Trigonal In2CO from first principles

This crystal was modelled from In2CS (R3m; itself made from InP by substitution) by replacing S by O.

How was it computed?
Structure relaxed by PBEsol in the program VASP. Relaxed separately: the machine-learned potential MACE-MPA-0.

Computing times, on virtual CPUs of a shared server
Method | k-points | One run
PBEsol (VASP) | 11×11×11 | 98 s on 1 CPU
MACE-MPA-0 | n/a | under 1 s on 1 CPU
One run is the wall time to compute the 4-atom cell from scratch, at fixed geometry with those k-points, plus any analysis of its bands, orbitals and charges, which differs between methods.

The density of states is a broadened average over interpolated bands, and can be 20% or more from the value at the Fermi level itself. The formation energy's elemental references include diamond-cubic C. The Fermi velocity is from interpolated bands, which at times puts it 10 to 20% too low.

Where are the atoms?
The crystal is trigonal (R3m). Its primitive cell in extended XYZ format, in Å:
4
Lattice="1.8164 -3.146 0 -3.6327 0 0 0 2.0973 -5.7594" pbc="T T T"
C -1.816 1.049 -5.104
O 0 0 -2.151
In -1.816 -1.049 -5.634
In -1.816 1.049 -2.95

What is known of its stability?
At 0 K, MACE-MPA-0 finds no imaginary vibration in a supercell of 32 atoms.

What does the calculation predict?
Property | Method and value
Formation energy (eV/atom) | PBEsol gives −0.081, MACE-MPA-0 gives −0.146
Volume per atom (Å³) | PBEsol gives 16.46, MACE-MPA-0 gives 16.88
Bulk modulus (GPa) | MACE-MPA-0 gives 102
Density of states at E_F (states/eV per atom) | PBEsol gives 0.20
Mean Fermi velocity (10⁵ m/s) | PBEsol gives 3.9

It has no band gap in PBEsol, and the states at the Fermi level are mainly C p and In p.